Relaxed structures: ZrSSe

In ZrSSe, every Zr atom was replaced by Ti, Ge, Sn or Hf. Each began in the structure of ZrSSe, and the atoms and the lattice relaxed within its symmetry.

TiSSe (P3m1), held on the lattice of ZrSSe, relaxed in PBE+D3(BJ):
{"group": "P3m1", "cell": {"a": 3.686, "c": 5.886}, "sites": [["S", "1a", 0, 0, 0.7735], ["Se", "1c", "2/3", "1/3", 0.2443], ["Ti", "1b", "1/3", "2/3", 0.9822]]}
